Crystal record: CoIrCuAl (I-4m2)

CoIrCuAl was derived from CoNiCuAl (I-4m2; itself made from Co2NiAl by substitution) by replacing Ni by Ir.

The geometry is from PBEsol (our DFT code, 420 eV cutoff) under symmetry constraints. Single-point runs followed with r2SCAN (our DFT code) and LDA (VASP). Values from the machine-learned potential SevenNet-l3i5 follow a separate relaxation.

Computing times, on virtual CPUs of a shared Intel Xeon (Granite Rapids) server
Method | k-points | One run
PBEsol (our DFT code) | 14×14×14 | 2 min on 4 CPUs
LDA (VASP) | 14×14×14 | not given
r2SCAN (our DFT code) | 14×14×14 | 3.1 min on 4 CPUs
SevenNet-l3i5 | n/a | under 1 s on 1 CPU
One run is the wall time to compute the 4-atom cell from scratch, at fixed geometry with those k-points, plus any analysis of its bands, orbitals and charges, which differs between methods.

The Fermi velocity is from interpolated bands, which at times puts it 10 to 20% too low. The density of states is a broadened average over interpolated bands, and can be 20% or more from the value at the Fermi level itself. The spins were started parallel, and another order may lie lower.

{"space_group": "I-4m2 (No. 119)", "abc_angstrom": [3.689, 3.689, 7.277], "angles": [90, 90, 90], "sites": [["Al", "2a", 0, 0, 0], ["Co", "2d", 0.5, 0, 0.25], ["Ir", "2b", 0, 0, 0.5], ["Cu", "2c", 0, 0.5, 0.25]]}

Property | PBEsol | SevenNet-l3i5 | r2SCAN | LDA
Formation energy (eV/atom) | −0.191 | −0.277 | n/a | n/a
Spin moment per atom (μB) | 0.43 | n/a | 0.55 | 0.35
Volume per atom (Å³) | 12.38 | 12.72 | n/a | n/a
Bulk modulus (GPa) | n/a | 201 | n/a | n/a
Density of states at E_F (states/eV per atom) | 0.95 | n/a | 0.60 | 1.10
Mean Fermi velocity (10⁵ m/s) | 2.6 | n/a | 4.3 | 2.2

It has no band gap in PBEsol, and the states at the Fermi level are mainly Co d and Ir d.

At 0 K, SevenNet-l3i5 finds no imaginary vibration in a supercell of 32 atoms.